Crystal record: ScPdGa (P63/mmc)

ScPdGa was derived from ScPdGa (Pnma) by relaxing it anew from a structure of space group P63/mmc.

How was it computed?
Structure relaxed by PBEsol in the program VASP. Also run on that structure: the hybrid HSE06 (VASP). Relaxed separately: the machine-learned potential SevenNet-l3i5.

Computing times, on virtual CPUs of a shared Intel Xeon server
Method | k-points | One run
PBEsol (VASP) | 10×10×6 | not given
r2SCAN (GPAW) | 10×10×6 | 2.8 min on 6 CPUs
SCAN+rVV10 (VASP) | 10×10×6 | not given
HSE06 (VASP) | 10×10×6 | not given
SevenNet-l3i5 | n/a | under 1 s on 1 CPU
PBEsol+DMFT (w2dynamics) | 10×10×6 | not given
One run is the wall time to compute the 6-atom cell from scratch, at fixed geometry with those k-points, plus any analysis of its bands, orbitals and charges, which differs between methods. HSE06 (VASP) takes its exact exchange from every second k-point along each axis. DMFT's k-points and times are for primitive cells, which can have fewer atoms, and one run covers its bands and all the iterations of its loop.

A machine-learned potential finds that this structure, once disturbed, distorts and gains at least 9 meV per atom. HSE06 tends to make a metal's bands too wide and its moments too large, so a GGA is often nearer to measurement. The density of states is a broadened average over interpolated bands, and can be 20% or more from the value at the Fermi level itself.

Where are the atoms?
The crystal is hexagonal (P63/mmc). Its primitive cell in extended XYZ format, in Å:
6
Lattice="4.3766 0 0 -2.1883 3.7902 0 0 0 6.0371" pbc="T T T"
Sc 0 0 0
Sc 0 0 3.019
Ga 0 2.527 4.528
Ga 2.188 1.263 1.509
Pd 0 2.527 1.509
Pd 2.188 1.263 4.528

What does the calculation predict?
Property | Method and value
Formation energy (eV/atom) | PBEsol gives −0.874, SevenNet-l3i5 gives −0.832
Volume per atom (Å³) | PBEsol gives 16.69, SevenNet-l3i5 gives 17.49
Bulk modulus (GPa) | PBEsol gives 119, SevenNet-l3i5 gives 110
Density of states at E_F (states/eV per atom) | PBEsol gives 0.45, HSE06 gives 0.30
Shear modulus (GPa) | PBEsol gives 52, SevenNet-l3i5 gives 20
Debye temperature from elasticity (K) | PBEsol gives 345, SevenNet-l3i5 gives 222

It has no band gap in PBEsol, and the states at the Fermi level are mainly Sc d and Pd d. It has none in HSE06 either. Dynamical mean-field theory (PBEsol+DMFT in w2dynamics; U = 5.1 eV and J = 0.7 eV on Pd d) describes the paramagnet at 600 K. Such results depend on U and J. The paramagnet is a Fermi liquid. It has a mass enhancement of 1.0 and no large unscreened d moment.

What has been measured?
A sample of this composition has been made, with a cell that fits Pnma (quoted by Heletta et al., 2019).

What is known of its stability?
At 0 K, PBEsol finds no imaginary vibration at the zone centre, though SevenNet-l3i5 finds it unstable, with imaginary vibration at the zone centre (down to 25i cm⁻¹). In PBEsol another structure, of space group Pnma, lies 7 meV/atom lower.